Relaxed structures: Ti2Ru4PtAl3

Films of Ti2Ru4PtAl3 with (11-20) faces were cut to different thicknesses. Each has the bulk's composition, and bare surfaces. The in-plane lattice was held at the bulk's, and all atoms relaxed.

The (11-20) surface of Ti2Ru4PtAl3 (R3m), 4.3 Å film, relaxed in r2SCAN:
20
Lattice="9.0712 0.0028 0 -2.0226 7.1338 0 0 0 15.1334" pbc="T T F"
Al 7.025 0.769 6.509
Al 4.047 4.928 6.471
Ru 6.51 5.77 6.533
Al 0.001 6.425 6.471
Ru 2.557 7.05 6.534
Ru 0.456 1.375 6.592
Ti 3.156 2.187 6.554
Ru 5.5 2.834 6.571
Ti 7.992 3.613 6.627
Pt 1.523 4.301 6.561
Ti 9.004 0.046 8.507
Ru -0.555 4.942 8.541
Pt 2.534 0.735 8.572
Ru 7.522 2.203 8.6
Ru 3.568 3.483 8.6
Al 6.013 4.336 8.624
Ti 2.145 5.754 8.579
Ru 4.488 6.401 8.562
Al 5.058 1.361 8.662
Al 1.012 2.858 8.663

The (11-20) surface of Ti2Ru4PtAl3 (R3m), 4.3 Å film, relaxed in PBEsol:
20
Lattice="9.0302 0.0001 0 -2.0156 7.1091 0 0 0 15.1334" pbc="T T F"
Al 4.021 4.916 6.436
Al 7.001 0.764 6.471
Ti 3.142 2.169 6.549
Ru 6.481 5.745 6.547
Al 0.002 6.407 6.455
Ru 2.538 7.037 6.547
Ru 0.464 1.366 6.609
Ru 5.471 2.824 6.598
Ti 7.946 3.588 6.622
Pt 1.514 4.286 6.56
Ti 8.954 0.034 8.512
Ru -0.544 4.921 8.524
Ru 4.463 6.379 8.536
Pt 2.521 0.731 8.573
Ru 7.489 2.19 8.586
Ru 3.546 3.482 8.587
Ti 2.135 5.724 8.584
Al 5.029 1.361 8.698
Al 1.01 2.852 8.678
Al 5.993 4.318 8.662

The (11-20) surface of Ti2Ru4PtAl3 (R3m), 6.4 Å film, relaxed in r2SCAN:
30
Lattice="9.0712 0.0028 0 -2.0226 7.1338 0 0 0 17.2665" pbc="T T F"
Al -0.026 6.412 6.367
Al 7.05 0.726 6.472
Ti 3.108 2.129 6.498
Al 4.05 4.989 6.467
Ru 6.558 5.71 6.539
Ru 2.488 7.13 6.541
Ru 0.496 1.393 6.592
Ru 5.506 2.844 6.611
Ti 7.986 3.591 6.582
Pt 1.526 4.325 6.608
Pt 2.529 0.698 8.633
Al 5.076 1.377 8.633
Ru 7.523 2.177 8.633
Al 0.985 2.832 8.633
Ru 3.561 3.524 8.633
Al 6.024 4.333 8.633
Ru -0.518 5.015 8.633
Ti 2.124 5.764 8.633
Ru 4.523 6.41 8.633
Ti 6.989 7.126 8.633
Ru 0.496 1.393 10.674
Ru 5.506 2.844 10.656
Ti 7.986 3.591 10.685
Pt 1.526 4.325 10.658
Ru 6.558 5.71 10.727
Ru 2.488 7.13 10.726
Al 7.05 0.726 10.794
Ti 3.108 2.129 10.768
Al 4.05 4.989 10.8
Al -0.026 6.412 10.9

The (11-20) surface of Ti2Ru4PtAl3 (R3m), 6.4 Å film, relaxed in PBEsol:
30
Lattice="9.0302 0.0001 0 -2.0156 7.1091 0 0 0 17.2665" pbc="T T F"
Al -0.026 6.39 6.355
Al 7.025 0.722 6.455
Ti 3.093 2.118 6.505
Al 4.026 4.974 6.453
Ru 2.475 7.105 6.55
Ru 0.498 1.385 6.607
Ru 5.479 2.833 6.627
Ti 7.945 3.576 6.592
Pt 1.516 4.308 6.61
Ru 6.528 5.689 6.554
Pt 2.514 0.691 8.633
Al 5.043 1.365 8.633
Ru 7.484 2.163 8.633
Al 0.982 2.825 8.633
Ru 3.544 3.514 8.633
Al 6.002 4.32 8.633
Ru -0.51 4.999 8.633
Ti 2.118 5.737 8.633
Ru 4.499 6.387 8.633
Ti 6.949 7.1 8.633
Ru 5.479 2.833 10.639
Ru 0.498 1.385 10.66
Ti 7.945 3.576 10.675
Pt 1.516 4.308 10.657
Ru 6.528 5.689 10.713
Ru 2.475 7.105 10.717
Al 7.025 0.722 10.811
Ti 3.093 2.118 10.762
Al 4.026 4.974 10.814
Al -0.026 6.39 10.911

The (11-20) surface of Ti2Ru4PtAl3 (R3m), 8.5 Å film, relaxed in r2SCAN:
40
Lattice="9.0712 0.0028 0 -2.0226 7.1338 0 0 0 19.3996" pbc="T T F"
Al -0.017 6.407 6.388
Al 7.044 0.735 6.501
Ti 3.115 2.126 6.496
Al 4.046 4.987 6.47
Ru 6.55 5.718 6.547
Ru 0.505 1.383 6.571
Ru 5.498 2.849 6.587
Ti 7.975 3.594 6.593
Pt 1.517 4.313 6.561
Ru 2.502 7.119 6.551
Ti 9.01 0.004 8.591
Pt 2.526 0.708 8.648
Al 5.083 1.411 8.633
Ru 7.544 2.164 8.635
Al 0.977 2.846 8.594
Ru 3.536 3.542 8.622
Al 6.028 4.298 8.639
Ru -0.503 5.016 8.63
Ti 2.1 5.739 8.596
Ru 4.521 6.41 8.664
Ru 5.532 2.843 10.736
Al 7.039 0.731 10.761
Ru 0.508 1.45 10.77
Ti 3.112 2.172 10.804
Ti 7.998 3.571 10.809
Pt 1.514 4.275 10.751
Al 4.071 4.978 10.767
Ru 6.533 5.73 10.765
Al -0.034 6.413 10.805
Ru 2.524 7.109 10.778
Ti 8.987 0.027 12.806
Pt 2.529 0.746 12.839
Ru 3.513 3.552 12.849
Ru -0.506 4.95 12.829
Ru 4.487 6.416 12.812
Al 5.057 1.42 12.93
Ru 7.561 2.151 12.853
Al 6.033 4.302 12.898
Ti 2.104 5.693 12.904
Al 0.994 2.84 13.012

The (11-20) surface of Ti2Ru4PtAl3 (R3m), 8.5 Å film, relaxed in PBEsol:
40
Lattice="9.0302 0.0001 0 -2.0156 7.1091 0 0 0 19.3996" pbc="T T F"
Al -0.017 6.382 6.378
Al 7.02 0.729 6.485
Ti 3.098 2.116 6.499
Al 4.021 4.974 6.455
Ru 0.506 1.372 6.592
Ru 5.469 2.838 6.611
Ti 7.933 3.577 6.603
Pt 1.507 4.295 6.568
Ru 6.521 5.697 6.566
Ru 2.486 7.096 6.568
Ti 8.965 0.002 8.6
Pt 2.512 0.705 8.65
Al 5.05 1.4 8.642
Ru 7.507 2.153 8.637
Al 0.976 2.839 8.602
Ru 3.522 3.531 8.622
Al 6.008 4.285 8.646
Ru -0.498 4.999 8.633
Ti 2.091 5.716 8.601
Ru 4.498 6.386 8.667
Ru 5.506 2.832 10.733
Pt 1.505 4.259 10.75
Al 7.016 0.731 10.754
Ru 0.51 1.444 10.766
Ti 3.098 2.162 10.798
Ti 7.958 3.556 10.8
Al 4.042 4.955 10.758
Ru 6.499 5.707 10.762
Al -0.032 6.393 10.797
Ru 2.514 7.086 10.778
Ti 8.941 0.023 12.796
Pt 2.515 0.74 12.832
Ru 7.529 2.143 12.833
Ru 3.494 3.541 12.832
Ru -0.502 4.926 12.808
Ru 4.462 6.392 12.788
Al 5.028 1.419 12.945
Al 6.012 4.284 12.915
Ti 2.09 5.671 12.901
Al 0.991 2.827 13.021
